Relaxed structures: MgPb2S3

Films of MgPb2S3 were cut with (10-10) or (11-20) faces. Each has the bulk's composition, and bare surfaces. Indices refer to the conventional cell of the ordered crystal (P-3m1). The in-plane lattice was held at the bulk's, and all atoms relaxed.

MgPb2S3 (P-3m1), relaxed in HSE06:
{"group": "P-3m1", "cell": {"a": 4.022, "c": 10.061}, "sites": [["Mg", "1a", 0, 0, 0], ["Pb", "2d", "1/3", "2/3", 0.6791], ["S", "1b", 0, 0, 0.5], ["S", "2d", "1/3", "2/3", 0.1367]]}

The (10-10) surface of MgPb2S3 (P-3m1), 13.8 Å film, relaxed in HSE06:
24
Lattice="4.0221 0 0 0 10.0614 0 0 0 25.6778" pbc="T T F"
Pb 0 6.501 6.346
S 0 1.091 6.614
S 2.011 5.037 7.398
Mg 2.011 0.048 7.698
S 0 8.275 8.353
Pb 0 2.867 8.48
Pb 2.011 6.702 9.802
S 2.011 1.216 9.951
S 0 5.05 11.124
Mg 0 0.069 11.327
S 2.011 8.654 12.18
Pb 2.011 3.34 12.259
Pb 0 6.721 13.419
S 0 1.408 13.498
Mg 2.011 9.992 14.351
S 2.011 5.012 14.554
S 0 8.845 15.727
Pb 0 3.36 15.876
Pb 2.011 7.195 17.198
S 2.011 1.786 17.325
Mg 0 10.013 17.98
S 0 5.024 18.28
S 2.011 8.971 19.064
Pb 2.011 3.561 19.332

The (10-10) surface of MgPb2S3 (P-3m1), 13.8 Å film, relaxed in PBEsol:
24
Lattice="3.9914 0 0 0 9.9742 0 0 0 25.6778" pbc="T T F"
Pb 0 6.776 6.589
S 0 1.063 6.677
S 1.996 5.18 7.437
Mg 1.996 0.125 7.832
Pb 0 2.965 8.489
S 0 8.408 8.77
S 1.996 1.399 10.006
Pb 1.996 6.647 9.979
S 0 4.901 11.087
Mg 0 0.01 11.214
S 1.996 8.62 12.206
Pb 1.996 3.274 12.29
Pb 0 6.7 13.388
S 0 1.354 13.472
Mg 1.996 9.964 14.464
S 1.996 5.073 14.591
Pb 0 3.327 15.699
S 0 8.575 15.672
S 1.996 1.566 16.908
Pb 1.996 7.009 17.189
Mg 0 9.849 17.845
S 0 4.794 18.24
S 1.996 8.911 19.001
Pb 1.996 3.198 19.089

The (10-10) surface of MgPb2S3 (P-3m1), 13.8 Å film, relaxed in r2SCAN:
24
Lattice="4.0201 0 0 0 10.1087 0 0 0 25.6778" pbc="T T F"
Pb 0 6.576 6.366
S 0 1.104 6.614
S 2.01 5.084 7.4
Mg 2.01 0.061 7.708
S 0 8.349 8.397
Pb 0 2.901 8.477
Pb 2.01 6.738 9.826
S 2.01 1.242 9.961
S 0 5.061 11.115
Mg 0 0.065 11.315
S 2.01 8.702 12.179
Pb 2.01 3.353 12.256
Pb 0 6.756 13.422
S 0 1.406 13.499
Mg 2.01 10.044 14.363
S 2.01 5.048 14.563
S 0 8.867 15.717
Pb 0 3.371 15.852
Pb 2.01 7.208 17.201
S 2.01 1.76 17.281
Mg 0 10.048 17.97
S 0 5.025 18.278
S 2.01 9.005 19.064
Pb 2.01 3.533 19.312

The (11-20) surface of MgPb2S3 (P-3m1), 12.0 Å film, relaxed in HSE06:
36
Lattice="10.0614 0 0 0 6.9665 0 0 0 22.9812" pbc="T T F"
Pb 3.355 1.201 5.944
Pb 6.706 5.766 5.944
S 8.591 1.582 6.073
S 5.031 3.483 6.12
S 1.47 5.384 6.073
Mg 0 3.483 6.762
Mg 0 0 7.207
S 5.031 0 7.705
S 1.634 1.932 7.88
S 8.428 5.034 7.88
Pb 6.803 2.379 7.959
Pb 3.258 4.587 7.959
Pb 3.308 1.123 10.478
Pb 6.753 5.843 10.478
S 8.535 1.535 10.58
S 5.031 3.483 10.589
S 1.526 5.432 10.58
Mg 0 3.483 11.22
Mg 0 0 11.761
S 5.031 0 12.392
S 1.526 1.948 12.402
S 8.535 5.018 12.402
Pb 6.753 2.36 12.503
Pb 3.308 4.606 12.503
Pb 3.258 1.104 15.022
Pb 6.803 5.863 15.022
S 8.428 1.551 15.101
S 1.634 5.416 15.101
S 5.031 3.483 15.276
Mg 0 3.483 15.774
Mg 0 0 16.22
S 5.031 0 16.862
S 1.47 1.901 16.909
S 8.591 5.066 16.909
Pb 6.706 2.283 17.037
Pb 3.355 4.684 17.037

The (11-20) surface of MgPb2S3 (P-3m1), 12.0 Å film, relaxed in PBEsol:
36
Lattice="9.9742 0 0 0 6.9134 0 0 0 22.9812" pbc="T T F"
Pb 3.283 1.165 6.237
S 4.987 3.457 6.231
Pb 6.691 5.749 6.237
S 8.57 1.472 6.339
S 1.404 5.441 6.339
Mg 0 3.457 6.956
Mg 0 0 7.73
S 4.987 0 8.02
Pb 6.719 2.373 8.14
Pb 3.255 4.54 8.14
S 1.612 2.007 8.201
S 8.362 4.907 8.201
Pb 3.264 1.109 10.532
S 8.514 1.408 10.51
S 4.987 3.457 10.519
S 1.46 5.506 10.51
Pb 6.71 5.804 10.532
Mg 0 3.457 11.033
Mg 0 0 11.948
Pb 6.71 2.348 12.449
Pb 3.264 4.566 12.449
S 4.987 0 12.463
S 1.46 2.049 12.471
S 8.514 4.864 12.471
Pb 3.255 1.084 14.841
S 8.362 1.45 14.78
S 1.612 5.463 14.78
Pb 6.719 5.83 14.841
S 4.987 3.457 14.961
Mg 0 3.457 15.251
Mg 0 0 16.025
S 1.404 1.984 16.642
S 8.57 4.929 16.642
Pb 6.691 2.292 16.744
Pb 3.283 4.622 16.744
S 4.987 0 16.751

The (11-20) surface of MgPb2S3 (P-3m1), 12.0 Å film, relaxed in r2SCAN:
36
Lattice="10.1087 0 0 0 6.963 0 0 0 22.9812" pbc="T T F"
Pb 3.364 1.2 6.001
Pb 6.745 5.763 6.001
S 8.649 1.573 6.132
S 5.054 3.481 6.149
S 1.46 5.39 6.132
Mg 0 3.481 6.818
Mg 0 0 7.301
S 5.054 0 7.766
S 1.638 1.94 7.953
Pb 6.831 2.38 8.009
Pb 3.277 4.583 8.009
S 8.471 5.023 7.953
Pb 3.322 1.119 10.48
Pb 6.787 5.844 10.48
S 8.589 1.52 10.569
S 5.054 3.481 10.566
S 1.52 5.443 10.569
Mg 0 3.481 11.194
Mg 0 0 11.787
S 5.054 0 12.415
S 1.52 1.962 12.412
S 8.589 5.001 12.412
Pb 6.787 2.363 12.502
Pb 3.322 4.6 12.502
Pb 3.277 1.102 14.972
S 8.471 1.542 15.028
S 1.638 5.421 15.028
Pb 6.831 5.861 14.972
S 5.054 3.481 15.215
Mg 0 3.481 15.681
Mg 0 0 16.163
S 5.054 0 16.832
S 1.46 1.909 16.849
S 8.649 5.054 16.849
Pb 6.745 2.281 16.981
Pb 3.364 4.682 16.981
